Relaxed structures from a DFT study of B on W's site in WO3 (P21/c)

They can include metastable forms and reference structures, such as a clean host or a free molecule. Learned potentials proposed many of the starting structures, and made any amorphous part.

A periodic cell (1 B, 48 O and 15 W atoms, charge -2, net moment 1 μB), relaxed in HSE06:
64
Lattice="0 -10.3897 0 10.5708 0 0.0118 5.0934 -5.1948 7.7434" pbc="T T T"
O 3.935 -6.77 0.062
O 9.298 -6.751 0.08
O 1.333 -9.121 0.163
B 1.225 -10.075 1.182
O 2.383 -10.636 1.58
O 10.533 -10.341 1.576
W 6.53 -3.933 1.642
O 7.826 -10.415 1.73
O 5.078 -10.167 1.739
W 6.527 -9.034 1.672
O 2.429 -5.33 1.736
O 7.739 -5.221 1.695
O 10.359 -4.998 1.737
O 5.066 -4.928 1.671
W 1.242 -3.905 1.657
O 8.002 -7.882 2.142
O 5.464 -7.542 2.105
O 2.753 -2.753 2.137
O 10.694 -2.44 2.132
W 3.894 -11.699 2.186
W 9.204 -11.658 2.191
W 3.82 -6.585 2.222
O 8.024 -2.623 2.186
O 5.38 -2.343 2.183
O 2.859 -7.97 2.281
O 10.678 -7.555 2.327
W 9.303 -6.575 2.254
O 6.508 -9.345 3.826
O 3.824 -11.372 3.907
O 9.221 -11.342 3.914
O 3.91 -6.135 3.936
O 6.492 -4.138 3.857
O 11.793 -4.143 3.852
O 11.775 -9.594 3.976
O 9.099 -6.128 3.967
W 6.448 -8.989 5.532
O 10.214 -7.967 5.538
O 12.922 -7.622 5.497
O 10.226 -13.149 5.592
O 12.923 -12.805 5.609
W 11.747 -9.021 5.557
O 4.935 -7.995 5.577
O 7.615 -7.631 5.603
W 6.464 -3.864 5.561
W 11.742 -3.781 5.551
O 4.962 -13.204 5.712
O 7.614 -12.862 5.675
O 5.335 -10.578 6.001
O 7.91 -10.255 6.002
W 9.169 -6.424 6.035
W 14.367 -6.416 6.031
O 5.316 -5.4 6.016
O 10.619 -5.341 6.02
O 13.197 -5.023 6.028
W 9.123 -11.595 6.108
W 14.423 -11.6 6.12
O 10.585 -10.555 6.147
O 13.233 -10.236 6.117
O 7.911 -5.062 6.061
O 11.672 -13.969 7.686
O 6.398 -8.808 7.678
O 11.691 -8.676 7.693
O 9.124 -6.779 7.745
O 14.302 -6.795 7.732

A periodic cell (1 B, 48 O and 15 W atoms, charge -3), relaxed in HSE06:
64
Lattice="0 -10.3897 0 10.5708 0 0.0118 5.0934 -5.1948 7.7434" pbc="T T T"
O 6.581 -3.53 0.045
O 3.971 -6.755 0.066
O 9.278 -6.758 0.059
B 1.213 -10.045 0.989
O 2.359 -10.632 1.505
O 10.57 -10.375 1.554
O 7.824 -10.41 1.713
O 5.078 -10.149 1.724
W 6.538 -9.044 1.673
O 2.425 -5.343 1.714
O 10.36 -5.008 1.713
W 1.251 -3.915 1.656
O 7.742 -5.222 1.784
O 5.07 -4.928 1.786
W 6.535 -3.926 1.762
O 8.018 -7.894 2.144
O 5.479 -7.541 2.14
O 2.73 -2.76 2.139
W 3.836 -11.659 2.163
W 9.256 -11.635 2.181
O 2.867 -7.998 2.225
O 10.712 -7.565 2.243
W 3.826 -6.61 2.221
W 9.331 -6.596 2.234
O 8.034 -2.584 2.202
O 10.685 -2.475 2.163
O 5.326 -2.313 2.201
O 6.519 -9.366 3.829
O 3.766 -11.31 3.889
O 9.241 -11.305 3.909
O 3.826 -6.179 3.938
O 11.798 -4.173 3.859
O 11.8 -9.557 4.005
O 9.187 -6.184 3.955
O 6.515 -4.086 3.965
W 6.445 -8.985 5.53
O 10.21 -13.168 5.581
O 12.894 -12.787 5.599
W 11.728 -9.019 5.597
O 4.918 -8.024 5.563
O 10.191 -8.009 5.57
O 7.604 -7.624 5.593
O 12.887 -7.605 5.579
W 11.736 -3.786 5.553
W 6.433 -14.201 5.714
O 4.911 -13.175 5.655
O 7.602 -12.81 5.731
O 5.314 -5.463 5.932
O 5.345 -10.587 6.003
O 7.937 -10.231 6.02
W 9.171 -6.409 6.035
W 14.364 -6.414 6.033
O 10.662 -5.365 6.038
O 7.985 -5.068 5.981
O 13.221 -4.993 6.05
W 9.126 -11.593 6.106
W 14.411 -11.587 6.1
O 13.24 -10.216 6.145
O 10.613 -10.584 6.153
O 6.373 -14.383 7.669
O 11.672 -13.945 7.688
O 6.396 -8.797 7.676
O 9.117 -6.785 7.745
O 14.331 -6.796 7.742

A periodic cell (1 B, 48 O and 15 W atoms, charge +3), relaxed in DD-RSH-CAM:
64
Lattice="0 -10.3897 0 10.5708 0 0.0118 5.0934 -5.1948 7.7434" pbc="T T T"
O 9.391 -6.711 0.036
O 3.775 -6.656 0.064
O 4.077 -1.482 0.062
O 2.516 -8.863 1.132
O 2.385 -10.064 1.179
O 7.776 -5.421 1.605
W 6.815 -3.936 1.597
W 6.621 -9.055 1.668
W 1.35 -3.802 1.67
O 2.443 -5.298 1.838
O 5.125 -4.934 1.775
O 7.647 -10.589 1.859
O 4.984 -10.226 1.852
O 5.291 -7.629 1.926
O 10.415 -5.112 1.897
O 2.681 -2.57 1.915
O 10.278 -10.077 1.978
O 7.973 -7.939 1.984
O 8.085 -2.779 1.969
O 10.608 -2.422 1.963
W 4.066 -6.289 2.09
W 4.19 -11.796 2.175
W 9.243 -11.597 2.175
O 2.884 -8.309 2.161
W 9.317 -6.469 2.197
O 5.535 -2.489 2.175
O 10.598 -7.802 2.331
B 10.762 -9.075 2.739
O 6.669 -4.248 3.678
O 11.504 -9.365 3.834
O 6.423 -9.148 3.803
O 3.909 -6.316 3.808
O 11.738 -3.908 3.805
O 3.873 -11.62 3.864
O 9.149 -11.557 3.88
O 9.021 -6.286 3.876
W 6.609 -3.984 5.371
W 6.381 -8.957 5.513
W 11.678 -3.761 5.525
O 7.655 -12.96 5.631
W 11.869 -9.138 5.623
O 12.947 -7.755 5.587
O 5.107 -13.183 5.72
O 10.257 -13.07 5.721
O 12.983 -12.931 5.742
O 4.939 -7.89 5.687
O 10.269 -7.931 5.675
O 7.639 -7.695 5.725
O 13.092 -10.385 5.836
O 13.053 -5.159 5.817
O 5.182 -10.495 5.88
O 7.76 -10.339 5.853
O 10.456 -5.284 5.87
O 5.211 -5.245 5.896
W 3.984 -11.808 6.047
W 14.369 -6.342 6.035
O 7.783 -5.144 6.027
W 9.03 -11.573 6.088
O 10.427 -10.485 6.056
W 9.213 -6.552 6.071
O 11.722 -8.888 7.623
O 11.662 -14.197 7.699
O 6.355 -8.966 7.706
O 14.313 -6.508 7.752

A periodic cell (1 B, 48 O and 15 W atoms, charge +1), relaxed in DD-RSH-CAM:
64
Lattice="0 -10.3897 0 10.5708 0 0.0118 5.0934 -5.1948 7.7434" pbc="T T T"
O 3.843 -6.646 0.035
O 3.939 -1.458 0.008
O 9.169 -1.371 0.02
O 2.991 -9.056 1.191
W 6.445 -9.047 1.62
W 1.154 -3.858 1.645
W 6.626 -3.932 1.585
O 5.216 -10.326 1.742
O 5.176 -5.088 1.709
O 2.744 -10.226 1.822
O 7.837 -5.257 1.75
O 10.473 -5.181 1.754
O 7.804 -10.41 1.883
O 5.415 -7.606 1.928
O 2.521 -5.236 1.866
O 5.337 -2.511 1.943
O 10.553 -2.498 1.948
O 10.393 -10.213 1.975
O 7.923 -2.653 2.018
O 2.598 -2.577 2.027
O 2.926 -8.053 2.138
O 7.976 -7.863 2.071
W 3.894 -6.397 2.144
W 3.937 -11.759 2.158
W 9.117 -11.606 2.196
O 10.591 -7.859 2.163
W 9.215 -6.589 2.175
B 10.822 -9.118 2.609
O 6.482 -4.117 3.716
O 11.483 -9.265 3.815
O 6.39 -9.194 3.809
O 11.679 -4.003 3.805
O 3.977 -11.612 3.884
O 9.115 -11.567 3.914
O 3.944 -6.293 3.865
O 9.167 -6.308 3.876
W 6.565 -3.947 5.409
W 6.409 -8.968 5.513
W 11.69 -3.77 5.516
O 12.97 -12.908 5.621
W 11.859 -9.101 5.574
O 7.659 -7.7 5.623
O 12.96 -7.725 5.562
O 10.25 -13.088 5.696
O 7.627 -12.947 5.682
O 4.962 -7.881 5.705
O 10.277 -7.935 5.726
O 5.061 -13.175 5.801
O 13.091 -10.366 5.756
O 13.089 -5.137 5.828
O 5.178 -10.486 5.934
O 7.764 -10.334 5.864
O 10.487 -5.286 5.935
O 7.793 -5.153 5.888
W 14.517 -11.764 6.039
O 10.449 -10.488 6.004
W 9.209 -6.527 6.048
O 5.231 -5.242 6.01
W 9.058 -11.576 6.071
W 14.387 -6.352 6.06
O 11.768 -8.933 7.593
O 11.722 -14.122 7.651
O 6.401 -8.931 7.68
O 14.328 -11.873 7.752

A periodic cell (1 B, 48 O and 15 W atoms, net moment 1 μB), relaxed in DD-RSH-CAM:
64
Lattice="0 -10.3897 0 10.5708 0 0.0118 5.0934 -5.1948 7.7434" pbc="T T T"
O 3.94 -6.608 0.063
O 1.754 -9.64 1.532
W 6.715 -4.018 1.501
W 6.47 -9.133 1.642
O 5.233 -4.955 1.603
W 1.256 -3.946 1.646
O 4.962 -10.159 1.722
O 10.494 -5.166 1.738
O 7.62 -10.514 1.848
O 7.884 -5.327 1.827
O 2.584 -5.148 1.845
O 5.437 -2.43 1.77
O 10.688 -7.87 1.905
O 10.135 -10.15 2.032
O 8.041 -7.943 2.032
O 5.491 -7.556 2.034
O 7.962 -2.679 2.012
O 2.699 -2.616 2.003
O 10.609 -2.448 2.017
W 9.301 -6.693 2.122
W 4.039 -1.428 2.103
W 9.18 -11.704 2.223
O 2.315 -10.536 2.227
B 11.052 -9.158 2.342
W 3.969 -6.489 2.257
O 2.854 -7.724 2.373
O 6.426 -3.974 3.701
O 4.122 -11.677 3.835
O 6.406 -9.234 3.821
O 11.434 -9.15 3.753
O 9.341 -6.48 3.836
O 11.7 -4.01 3.816
O 9.07 -11.641 3.943
O 4.132 -6.073 3.964
W 6.571 -3.922 5.396
W 11.897 -9.054 5.467
W 6.437 -8.966 5.521
O 12.995 -7.673 5.472
W 11.708 -3.762 5.524
O 12.958 -12.875 5.602
O 13.136 -10.344 5.569
O 7.709 -7.712 5.596
O 10.254 -13.099 5.707
O 5.01 -7.848 5.685
O 7.85 -5.163 5.664
O 5.046 -13.155 5.804
O 7.626 -12.953 5.799
O 5.196 -10.461 5.934
O 10.49 -10.482 5.94
O 7.786 -10.328 5.9
O 10.325 -7.929 5.873
O 10.516 -5.291 5.925
O 13.132 -5.083 5.875
W 3.948 -11.728 5.98
W 9.223 -6.517 6.022
W 14.444 -6.304 6.048
W 9.102 -11.56 6.102
O 5.313 -5.201 6.144
O 11.978 -9.019 7.515
O 11.689 -14.11 7.673
O 14.285 -11.808 7.702
O 6.409 -8.901 7.678
O 14.276 -6.599 7.739
O 8.921 -6.512 7.728

A periodic cell (1 B, 48 O and 15 W atoms, charge -1), relaxed in DD-RSH-CAM:
64
Lattice="0 -10.3897 0 10.5708 0 0.0118 5.0934 -5.1948 7.7434" pbc="T T T"
O 3.956 -6.641 0.073
O 1.706 -9.537 1.38
W 6.641 -3.942 1.513
W 6.498 -9.127 1.63
O 5.19 -4.936 1.623
W 1.297 -3.952 1.649
O 5.047 -10.176 1.694
O 10.486 -5.174 1.718
O 7.684 -10.466 1.837
O 2.552 -5.232 1.823
O 7.847 -5.245 1.792
O 5.296 -2.395 1.819
O 2.477 -10.503 1.96
O 8.022 -7.888 2.037
O 10.657 -7.88 1.964
O 5.504 -7.551 2.042
O 7.881 -2.608 2.029
O 10.558 -2.502 2.034
W 3.883 -11.709 2.128
O 10.171 -10.194 2.091
W 9.308 -6.654 2.115
O 2.632 -2.684 2.074
W 9.189 -11.709 2.251
B 11.149 -9.198 2.281
W 3.986 -6.502 2.291
O 2.901 -7.747 2.503
O 11.546 -9.209 3.735
O 6.412 -3.966 3.734
O 6.409 -9.263 3.824
O 9.311 -6.399 3.828
O 11.687 -4.071 3.832
O 4.034 -11.609 3.869
O 9.057 -11.661 3.977
O 4.172 -6.034 3.989
W 6.536 -3.904 5.424
W 6.452 -8.988 5.521
W 11.876 -9.025 5.462
O 13.007 -7.671 5.466
W 11.718 -3.784 5.533
O 12.955 -12.885 5.578
O 7.708 -7.729 5.566
O 10.258 -13.115 5.709
O 13.117 -10.339 5.683
O 5.02 -7.862 5.688
O 7.837 -5.169 5.691
O 5.028 -13.156 5.792
O 7.623 -12.965 5.832
O 10.317 -7.929 5.751
O 5.199 -10.472 5.948
O 10.486 -10.486 5.945
O 7.787 -10.345 5.922
O 13.14 -5.097 5.891
W 14.485 -11.7 5.985
W 9.197 -6.496 5.996
O 10.52 -5.302 5.964
W 9.114 -11.582 6.112
W 14.457 -6.323 6.058
O 5.316 -5.21 6.185
O 11.883 -8.929 7.524
O 11.719 -14.087 7.657
O 14.278 -11.829 7.701
O 6.433 -8.898 7.679
O 8.921 -6.591 7.691
O 14.284 -6.625 7.746

A periodic cell (1 B, 48 O and 15 W atoms, charge -2, net moment 1 μB), relaxed in DD-RSH-CAM:
64
Lattice="0 -10.3897 0 10.5708 0 0.0118 5.0934 -5.1948 7.7434" pbc="T T T"
O 3.931 -6.704 0.049
O 9.308 -6.696 0.072
O 1.331 -9.152 0.191
B 1.245 -10.089 1.23
O 2.401 -10.609 1.632
O 10.57 -10.387 1.616
W 6.541 -3.928 1.643
W 6.524 -9.044 1.676
O 7.785 -5.164 1.738
O 5.127 -4.97 1.704
W 1.241 -3.913 1.662
O 7.865 -10.369 1.788
O 5.111 -10.206 1.782
O 2.481 -5.274 1.788
O 10.414 -5.053 1.783
O 7.941 -7.826 2.084
O 5.421 -7.587 2.056
O 2.722 -2.719 2.091
O 7.995 -2.572 2.135
O 10.651 -2.486 2.08
O 5.342 -2.38 2.139
W 3.89 -11.706 2.187
W 9.207 -11.652 2.188
O 2.812 -7.91 2.211
W 3.822 -6.579 2.215
O 10.597 -7.621 2.299
W 9.287 -6.581 2.252
O 6.498 -9.278 3.837
O 3.833 -11.432 3.9
O 9.236 -11.404 3.904
O 3.924 -6.204 3.932
O 6.489 -4.082 3.855
O 11.784 -4.073 3.86
O 11.762 -9.525 3.978
O 9.087 -6.186 3.962
W 6.453 -8.989 5.538
O 12.968 -7.668 5.543
W 6.474 -3.859 5.548
O 10.274 -13.107 5.644
W 11.755 -9.018 5.561
O 4.985 -7.95 5.633
O 10.259 -7.921 5.584
W 11.746 -3.78 5.556
O 5.013 -13.161 5.744
O 7.661 -12.91 5.705
O 12.966 -12.858 5.665
O 7.659 -7.683 5.656
O 7.866 -10.306 5.947
O 5.289 -10.536 5.964
W 9.165 -6.42 6.029
W 14.37 -6.41 6.025
O 5.268 -5.34 5.983
O 10.564 -5.296 5.976
O 7.86 -5.108 6.007
O 13.149 -5.074 5.971
W 9.119 -11.592 6.099
W 14.426 -11.603 6.116
O 10.536 -10.514 6.106
O 13.192 -10.291 6.074
O 11.673 -14.05 7.696
O 6.399 -8.878 7.688
O 11.695 -8.733 7.695
O 9.122 -6.711 7.737
O 14.304 -6.724 7.724

A periodic cell (1 B, 48 O and 15 W atoms, charge -3), relaxed in DD-RSH-CAM:
64
Lattice="0 -10.3897 0 10.5708 0 0.0118 5.0934 -5.1948 7.7434" pbc="T T T"
O 6.578 -3.579 0.045
O 3.98 -6.673 0.059
O 9.278 -6.677 0.063
B 1.24 -10.059 1.012
O 2.405 -10.61 1.557
O 10.617 -10.422 1.587
W 6.535 -9.049 1.674
W 1.259 -3.917 1.658
O 7.876 -10.345 1.766
O 5.116 -10.189 1.776
O 2.475 -5.294 1.764
O 7.786 -5.145 1.846
O 10.42 -5.055 1.769
O 5.118 -4.963 1.822
W 6.533 -3.912 1.757
O 2.82 -7.938 2.129
O 7.944 -7.813 2.088
O 5.429 -7.582 2.088
O 2.702 -2.725 2.103
O 7.998 -2.527 2.15
O 10.645 -2.513 2.1
W 3.84 -11.663 2.166
W 9.257 -11.631 2.172
O 10.615 -7.634 2.21
W 3.822 -6.604 2.205
W 9.307 -6.587 2.237
O 5.301 -2.351 2.166
O 6.513 -9.292 3.838
O 3.768 -11.369 3.881
O 9.269 -11.359 3.894
O 3.828 -6.268 3.929
O 11.792 -4.1 3.865
O 11.774 -9.485 4.005
O 9.184 -6.249 3.961
O 6.5 -4.019 3.981
W 6.449 -8.985 5.538
O 10.248 -13.135 5.628
W 11.734 -9.025 5.602
O 4.957 -7.993 5.615
O 10.233 -7.975 5.624
O 12.923 -7.653 5.615
W 11.742 -3.787 5.558
W 6.444 -14.208 5.724
O 4.95 -13.145 5.733
O 12.929 -12.829 5.65
O 7.641 -7.675 5.654
O 7.649 -12.861 5.785
O 5.265 -5.42 5.883
O 7.942 -5.12 5.932
O 5.301 -10.555 5.956
O 7.897 -10.285 5.955
W 9.171 -6.409 6.03
W 14.361 -6.415 6.02
O 10.622 -5.33 5.992
O 13.179 -5.039 5.992
W 9.125 -11.594 6.101
W 14.409 -11.589 6.106
O 10.575 -10.551 6.108
O 13.2 -10.26 6.097
O 6.392 -14.466 7.675
O 11.666 -14.022 7.695
O 6.4 -8.87 7.682
O 9.126 -6.719 7.739
O 14.33 -6.726 7.726

A periodic cell (48 O and 16 W atoms), relaxed in DD-RSH-CAM:
64
Lattice="0 -10.3897 0 10.5708 0 0.0118 5.0934 -5.1948 7.7434" pbc="T T T"
O 9.364 -6.703 0.034
O 3.977 -6.632 0.022
O 4.083 -1.506 0.021
O 9.24 -1.461 0.033
O 2.48 -10.548 1.722
W 1.412 -9.104 1.662
W 6.67 -9.071 1.672
W 1.388 -3.874 1.668
W 6.693 -3.908 1.676
O 7.746 -10.518 1.79
O 10.408 -10.268 1.835
O 2.45 -5.336 1.79
O 7.77 -5.338 1.754
O 5.114 -5.049 1.824
O 5.111 -10.252 1.854
O 10.404 -5.075 1.861
O 2.693 -7.901 2.035
O 7.97 -7.884 2.002
O 2.697 -2.699 2.01
O 5.312 -7.691 2.064
O 10.621 -7.731 2.128
O 7.971 -2.694 2.068
O 5.338 -2.51 2.126
O 10.6 -2.515 2.061
W 4.049 -11.664 2.186
W 9.301 -11.652 2.182
W 9.34 -6.48 2.188
W 4.019 -6.444 2.176
O 11.874 -9.345 3.831
O 6.515 -9.219 3.825
O 6.557 -4.139 3.842
O 11.804 -4.028 3.833
O 3.862 -11.504 3.896
O 9.18 -11.49 3.897
O 3.891 -6.287 3.889
O 9.16 -6.334 3.9
W 11.906 -9.132 5.543
W 6.442 -8.974 5.532
W 11.731 -3.778 5.538
O 12.969 -7.691 5.648
W 6.617 -3.94 5.552
O 5.017 -13.17 5.652
O 10.263 -13.127 5.656
O 7.679 -12.891 5.66
O 12.955 -12.87 5.701
O 10.317 -7.98 5.652
O 4.984 -7.926 5.651
O 7.678 -7.685 5.701
O 5.282 -10.524 5.917
O 10.555 -10.516 5.944
O 7.862 -10.293 5.921
O 10.566 -5.331 5.914
O 7.903 -5.142 5.94
O 13.147 -5.092 5.938
W 3.979 -11.749 6.048
O 13.188 -10.331 5.964
W 9.267 -6.558 6.048
O 5.262 -5.328 5.967
W 9.11 -11.576 6.058
W 14.39 -6.383 6.071
O 6.407 -14.097 7.697
O 11.661 -14.118 7.699
O 6.395 -8.925 7.694
O 11.709 -8.898 7.714

A periodic cell (1 B, 48 O and 15 W atoms, charge +3), relaxed in HSE06:
64
Lattice="0 -10.3897 0 10.5708 0 0.0118 5.0934 -5.1948 7.7434" pbc="T T T"
O 9.374 -6.773 0.037
O 9.22 -1.387 0.028
O 3.793 -6.721 0.078
O 4.046 -1.531 0.067
O 2.513 -8.907 1.142
O 2.352 -10.149 1.159
O 7.725 -5.443 1.562
W 6.809 -3.917 1.607
W 6.64 -9.083 1.665
O 5.072 -4.879 1.725
W 1.363 -3.844 1.67
O 7.633 -10.62 1.803
O 4.978 -10.198 1.787
O 2.397 -5.371 1.793
O 10.364 -5.07 1.841
O 10.26 -10.025 1.928
O 8.014 -7.969 2.031
O 5.345 -7.589 1.986
O 8.125 -2.81 2.028
O 2.72 -2.638 1.963
O 10.662 -2.379 2.02
W 4.084 -6.286 2.093
W 4.177 -11.774 2.171
W 9.28 -11.6 2.176
O 2.98 -8.411 2.21
W 9.293 -6.463 2.191
O 5.559 -2.437 2.233
O 10.638 -7.749 2.372
B 10.774 -9.054 2.726
O 6.645 -4.31 3.676
O 11.521 -9.405 3.818
O 6.429 -9.227 3.791
O 3.909 -6.247 3.829
O 11.739 -3.994 3.791
O 3.845 -11.524 3.862
O 9.149 -11.488 3.895
O 9.012 -6.227 3.885
W 6.601 -3.978 5.367
W 6.371 -8.964 5.511
O 12.888 -7.677 5.541
W 11.665 -3.765 5.519
O 5.02 -13.241 5.649
O 7.575 -12.888 5.601
W 11.862 -9.112 5.619
O 10.199 -7.991 5.631
O 4.876 -7.946 5.638
O 10.179 -13.134 5.667
O 12.909 -12.852 5.681
O 7.575 -7.628 5.675
O 5.238 -10.551 5.919
O 7.815 -10.273 5.914
O 13.143 -10.31 5.874
O 10.525 -5.349 5.91
O 13.122 -5.081 5.877
W 14.535 -11.811 6.048
W 14.383 -6.346 6.045
O 5.285 -5.3 5.978
O 7.857 -5.068 6.044
W 9.042 -11.576 6.092
O 10.488 -10.536 6.1
W 9.2 -6.557 6.062
O 11.723 -8.797 7.63
O 11.668 -14.128 7.682
O 6.351 -8.915 7.692

A periodic cell (1 B, 48 O and 15 W atoms, charge +2, net moment 1 μB), relaxed in HSE06:
64
Lattice="0 -10.3897 0 10.5708 0 0.0118 5.0934 -5.1948 7.7434" pbc="T T T"
O 9.343 -6.763 0.015
O 4.074 -1.534 0.034
O 9.178 -1.437 0.023
O 3.812 -6.763 0.059
O 2.868 -9.044 1.23
O 2.546 -10.275 1.587
W 6.546 -8.905 1.64
O 7.745 -5.421 1.62
W 6.732 -3.951 1.605
O 5.059 -4.965 1.696
W 1.247 -3.69 1.663
O 7.633 -10.578 1.784
O 5.106 -10.203 1.804
O 2.393 -5.34 1.784
O 10.409 -5.121 1.799
O 10.278 -10.111 1.922
O 8.075 -7.986 2.024
O 5.417 -7.545 1.969
O 2.666 -2.588 1.978
O 10.565 -2.44 2.004
W 3.9 -6.279 2.091
O 8.024 -2.787 2.069
O 5.428 -2.478 2.126
W 4.112 -11.679 2.155
W 9.09 -11.537 2.178
W 9.338 -6.506 2.169
O 2.967 -8.246 2.277
O 10.679 -7.809 2.287
B 10.823 -9.114 2.663
O 6.575 -4.302 3.702
O 11.498 -9.418 3.823
O 6.473 -9.215 3.794
O 3.894 -6.248 3.833
O 11.745 -4.019 3.774
O 3.895 -11.506 3.876
O 9.07 -11.454 3.907
O 9.091 -6.257 3.869
W 6.585 -3.987 5.394
W 6.394 -8.958 5.508
O 12.888 -7.681 5.525
W 11.675 -3.763 5.498
O 10.181 -13.136 5.609
O 7.563 -12.895 5.607
O 12.915 -12.847 5.629
W 11.856 -9.119 5.599
O 10.214 -8.004 5.633
O 4.889 -7.942 5.617
O 5.01 -13.248 5.665
O 7.596 -7.624 5.661
O 5.256 -10.549 5.924
O 13.15 -10.313 5.861
O 10.55 -5.343 5.911
O 13.135 -5.076 5.879
W 3.97 -11.795 6.016
O 7.822 -10.269 5.952
O 5.281 -5.312 6.024
O 7.865 -5.082 6.028
W 9.041 -11.587 6.086
O 10.495 -10.558 6.091
W 9.222 -6.552 6.051
W 14.376 -6.362 6.051
O 11.669 -14.055 7.648
O 11.735 -8.839 7.62
O 6.337 -8.861 7.675

A periodic cell (1 B, 48 O and 15 W atoms, charge +1), relaxed in r2SCAN:
64
Lattice="0 -10.3897 0 10.5708 0 0.0118 5.0934 -5.1948 7.7434" pbc="T T T"
O 9.194 -6.803 0.02
O 3.941 -1.614 0.022
O 9.195 -1.525 0.045
O 3.87 -6.798 0.053
O 2.87 -9.02 1.163
O 5.105 -10.223 1.643
W 6.457 -9.022 1.627
O 10.369 -5.087 1.64
O 5.079 -4.998 1.635
W 6.623 -3.903 1.591
W 1.156 -3.845 1.642
O 2.589 -10.314 1.694
O 7.743 -5.363 1.653
O 7.7 -10.529 1.755
O 2.444 -5.298 1.753
O 10.309 -10.106 1.866
O 5.5 -7.526 2.053
W 3.894 -6.388 2.131
O 8.037 -2.767 2.137
O 2.674 -2.634 2.138
O 5.451 -2.417 2.052
O 10.648 -2.408 2.081
W 3.949 -11.724 2.171
W 9.122 -11.594 2.193
O 2.966 -8.119 2.225
O 8.054 -7.967 2.199
O 10.684 -7.767 2.219
W 9.201 -6.565 2.178
B 10.83 -9.084 2.579
O 6.497 -4.291 3.713
O 6.415 -9.367 3.801
O 11.505 -9.369 3.778
O 11.701 -4.171 3.791
O 4.005 -11.446 3.912
O 9.11 -11.4 3.934
O 3.903 -6.204 3.877
O 9.17 -6.16 3.887
W 6.569 -3.959 5.413
O 12.888 -12.813 5.498
W 6.414 -8.982 5.51
O 7.567 -7.588 5.509
O 12.865 -7.617 5.479
W 11.693 -3.788 5.506
O 10.151 -13.191 5.585
O 7.529 -12.837 5.584
W 11.85 -9.086 5.558
O 4.861 -7.995 5.596
O 10.173 -8.035 5.611
O 4.957 -13.287 5.714
O 13.195 -10.26 5.824
W 14.517 -11.775 6.037
O 7.879 -10.223 5.997
W 9.206 -6.542 6.046
O 10.597 -5.388 6.039
O 7.909 -5.029 6.016
O 13.189 -5.035 5.955
W 9.082 -11.596 6.079
O 5.3 -10.589 6.063
O 10.568 -10.589 6.094
W 14.402 -6.384 6.071
O 5.337 -5.365 6.08
O 11.719 -13.958 7.641
O 11.76 -8.784 7.588
O 6.399 -8.762 7.661

A periodic cell (1 B, 48 O and 15 W atoms, charge +3), relaxed in DD-RSH-CAM:
64
Lattice="0 -10.3897 0 10.5708 0 0.0118 5.0934 -5.1948 7.7434" pbc="T T T"
O 9.399 -6.71 0.029
O 9.22 -1.306 0.011
O 3.772 -6.651 0.066
O 4.079 -1.488 0.067
O 2.471 -8.943 1.09
O 2.369 -10.188 1.189
O 7.76 -5.417 1.597
W 6.814 -3.924 1.603
W 6.633 -9.072 1.667
W 1.359 -3.825 1.672
O 4.993 -10.228 1.845
O 2.43 -5.317 1.838
O 5.115 -4.92 1.77
O 7.654 -10.588 1.864
O 5.292 -7.628 1.923
O 10.401 -5.101 1.899
O 2.689 -2.592 1.92
O 10.295 -10.072 1.982
O 7.976 -7.936 1.984
O 8.092 -2.776 1.964
O 10.618 -2.412 1.972
W 4.079 -6.289 2.081
W 4.186 -11.793 2.172
W 9.266 -11.602 2.177
O 2.929 -8.384 2.156
W 9.3 -6.462 2.2
O 5.539 -2.479 2.192
O 10.593 -7.784 2.338
B 10.759 -9.06 2.745
O 6.683 -4.257 3.679
O 11.507 -9.342 3.845
O 6.422 -9.143 3.798
O 3.91 -6.317 3.8
O 11.738 -3.908 3.805
O 3.858 -11.602 3.859
O 9.153 -11.554 3.883
O 9.007 -6.274 3.88
W 6.612 -3.98 5.367
W 6.381 -8.949 5.511
W 11.679 -3.751 5.526
O 7.651 -12.951 5.63
W 11.871 -9.128 5.635
O 12.945 -7.742 5.59
O 5.1 -13.18 5.695
O 10.254 -13.068 5.722
O 12.975 -12.915 5.739
O 4.935 -7.888 5.687
O 10.26 -7.923 5.675
O 7.631 -7.687 5.722
O 13.092 -10.371 5.847
O 13.061 -5.147 5.814
O 5.183 -10.494 5.873
O 7.759 -10.33 5.853
O 10.459 -5.282 5.876
O 5.216 -5.241 5.898
W 3.985 -11.801 6.041
W 14.37 -6.337 6.037
O 7.782 -5.133 6.047
W 9.027 -11.568 6.087
O 10.426 -10.482 6.055
W 9.213 -6.544 6.075
O 11.715 -8.868 7.628
O 11.671 -14.201 7.696
O 6.352 -8.97 7.708

A periodic cell (1 B, 48 O and 15 W atoms, charge +2, net moment 1 μB), relaxed in DD-RSH-CAM:
64
Lattice="0 -10.3897 0 10.5708 0 0.0118 5.0934 -5.1948 7.7434" pbc="T T T"
O 3.791 -6.671 0.047
O 4.056 -1.445 0.038
O 9.172 -1.364 0.015
O 2.831 -8.944 1.205
O 2.573 -10.103 1.631
W 6.546 -8.913 1.64
W 6.744 -4.003 1.598
O 7.796 -5.423 1.663
O 5.129 -5.04 1.725
W 1.252 -3.689 1.66
O 7.663 -10.56 1.858
O 5.14 -10.264 1.851
O 5.378 -7.6 1.901
O 2.461 -5.247 1.857
O 10.464 -5.17 1.863
O 2.621 -2.52 1.916
O 10.523 -2.489 1.944
O 10.312 -10.179 1.98
O 8.044 -7.963 1.969
O 7.986 -2.781 2
W 4.151 -11.733 2.136
W 3.887 -6.298 2.118
O 5.405 -2.544 2.072
W 9.084 -11.564 2.183
O 2.866 -8.058 2.216
O 10.623 -7.868 2.249
W 9.354 -6.521 2.178
B 10.795 -9.136 2.684
O 6.579 -4.239 3.696
O 3.905 -11.603 3.846
O 11.469 -9.357 3.848
O 6.454 -9.133 3.797
O 3.92 -6.283 3.84
O 11.737 -3.922 3.792
O 9.074 -11.558 3.899
O 9.099 -6.334 3.869
W 6.587 -3.988 5.385
W 6.399 -8.948 5.506
W 11.683 -3.752 5.511
O 7.622 -12.957 5.647
W 11.866 -9.139 5.61
O 12.938 -7.743 5.572
O 5.074 -13.194 5.712
O 10.242 -13.086 5.686
O 12.97 -12.905 5.698
O 4.942 -7.889 5.674
O 10.27 -7.945 5.717
O 7.646 -7.682 5.71
O 13.108 -10.375 5.803
O 13.079 -5.139 5.824
O 5.199 -10.498 5.863
O 7.765 -10.322 5.875
O 10.489 -5.292 5.867
W 3.981 -11.786 6.015
O 10.437 -10.509 6.037
W 14.367 -6.353 6.05
O 5.224 -5.257 5.977
O 7.802 -5.144 5.98
W 9.026 -11.581 6.08
W 9.226 -6.541 6.053
O 11.75 -8.945 7.613
O 11.675 -14.151 7.661
O 14.463 -11.887 7.747
O 6.343 -8.939 7.687
